Relaxed structures: Li3Ag3Sn2

In Li3Ag3Sn2, one Sn atom in 8 (site 1 of 2) was replaced by In, Sb or Bi. All runs used one cell of 32 atoms, in which the atoms and the lattice relaxed.

In substituting for Sn (site 1 of 2) in Li3Ag3Sn2 (Pmm2), 1 in 8, relaxed in PBE:
{"group": "Imm2", "cell": {"a": 9.554, "b": 12.234, "c": 10.067}, "sites": [["Ag", "4d", 0, 0.2479, 0.8286], ["Ag", "4d", 0, 0.2508, 0.33], ["Ag", "8e", 0.2492, 0.3776, 0.9193], ["Ag", "8e", 0.2499, 0.3785, 0.4217], ["In", "2a", 0, 0, 0.8358], ["Li", "4c", 0.2486, 0, 0.1627], ["Li", "4c", 0.2491, 0.5, 0.1611], ["Li", "4d", 0, 0.1268, 0.0886], ["Li", "4d", 0, 0.1279, 0.5825], ["Li", "4d", 0, 0.3747, 0.0838], ["Li", "4d", 0, 0.3754, 0.5849], ["Sn", "2a", 0, 0, 0.3366], ["Sn", "2b", 0, 0.5, 0.3327], ["Sn", "2b", 0, 0.5, 0.8336], ["Sn", "8e", 0.2498, 0.2507, 0.1632]]}

Sb substituting for Sn (site 1 of 2) in Li3Ag3Sn2 (Pmm2), 1 in 8, relaxed in PBE:
{"group": "Imm2", "cell": {"a": 9.561, "b": 12.296, "c": 10.038}, "sites": [["Ag", "4d", 0, 0.2484, 0.328], ["Ag", "4d", 0, 0.2527, 0.8277], ["Ag", "8e", 0.2471, 0.3768, 0.4199], ["Ag", "8e", 0.2497, 0.1214, 0.4216], ["Li", "4c", 0.248, 0.5, 0.6636], ["Li", "4c", 0.2499, 0, 0.6641], ["Li", "4d", 0, 0.1246, 0.0821], ["Li", "4d", 0, 0.1253, 0.5868], ["Li", "4d", 0, 0.3746, 0.0854], ["Li", "4d", 0, 0.3749, 0.585], ["Sb", "2a", 0, 0, 0.8379], ["Sn", "2a", 0, 0, 0.3331], ["Sn", "2b", 0, 0.5, 0.3342], ["Sn", "2b", 0, 0.5, 0.8353], ["Sn", "8e", 0.2495, 0.2492, 0.1621]]}

Bi substituting for Sn (site 1 of 2) in Li3Ag3Sn2 (Pmm2), 1 in 8, relaxed in PBE:
{"group": "Imm2", "cell": {"a": 9.598, "b": 12.319, "c": 10.073}, "sites": [["Ag", "4d", 0, 0.2478, 0.3263], ["Ag", "4d", 0, 0.255, 0.8282], ["Ag", "8e", 0.2429, 0.3747, 0.4222], ["Ag", "8e", 0.2495, 0.1212, 0.4208], ["Bi", "2a", 0, 0, 0.8361], ["Li", "4c", 0.2459, 0.5, 0.1617], ["Li", "4c", 0.2483, 0.5, 0.6632], ["Li", "4d", 0, 0.1266, 0.0838], ["Li", "4d", 0, 0.1277, 0.5814], ["Li", "4d", 0, 0.3741, 0.0855], ["Li", "4d", 0, 0.3752, 0.5867], ["Sn", "2a", 0, 0, 0.3321], ["Sn", "2b", 0, 0.5, 0.3355], ["Sn", "2b", 0, 0.5, 0.8364], ["Sn", "8e", 0.2497, 0.2492, 0.6635]]}
